Computed properties of TiNbCoNiCu2 (P-3m1)

TiNbCoNiCu2 was built from TiNbNi2Zn2 (P-3m1) by replacing Zn by Cu, then making a 2 + 2 superlattice of Ni and Co (0001) planes.

Method
Structure relaxed by r2SCAN in the program VASP. Also run on that structure: rev-vdW-DF2 (VASP). Relaxed separately: PBEsol (GPAW) and the machine-learned potential MACE-MPA-0.

Computing times, on virtual CPUs of a shared Intel Xeon server
Method | k-points | One run
r2SCAN (VASP) | 10×10×3 | not given
r2SCAN (GPAW) | 10×10×3 | 18 min on 8 CPUs
PBEsol (GPAW) | 10×10×3 | 1.8 min on 8 CPUs
rev-vdW-DF2 (VASP) | 10×10×3 | not given
MACE-MPA-0 | n/a | under 1 s on 1 CPU
One run is the wall time to compute the 12-atom cell from scratch, at fixed geometry with those k-points, plus any analysis of its bands, orbitals and charges, which differs between methods.

The properties listed below are for a state with no moment on Co or Ni. The density of states is a broadened average over interpolated bands, and can be 20% or more from the value at the Fermi level itself.

Structure
The crystal is trigonal (P-3m1). Its primitive cell in POSCAR format:
TiNbCoNiCu2
1.0
4.1556 0 0
-2.0778 3.5989 0
0 0 10.2765
Ti Co Ni Cu Nb
2 2 2 4 2
Direct
0 0 0.9955
0 0 0.5045
0.3333 0.6667 0.1616
0.6667 0.3333 0.3384
0.3333 0.6667 0.6522
0.6667 0.3333 0.8478
0.3333 0.6667 0.4066
0.3333 0.6667 0.9034
0.6667 0.3333 0.0934
0.6667 0.3333 0.5966
0 0 0.25
0 0 0.75

Properties
Formation energy (eV/atom): r2SCAN gives −0.017, PBEsol gives −0.086, MACE-MPA-0 gives −0.086
Volume per atom (Å³): r2SCAN gives 12.81, PBEsol gives 12.62, MACE-MPA-0 gives 13.25
Bulk modulus (GPa): MACE-MPA-0 gives 163
Density of states within 0.4 eV of E_F (states/eV per atom): r2SCAN gives 0.84, PBEsol gives 0.92, rev-vdW-DF2 gives 0.91

It has no band gap in r2SCAN.

Stability
At 0 K, MACE-MPA-0 finds a vibration that is very soft or unstable.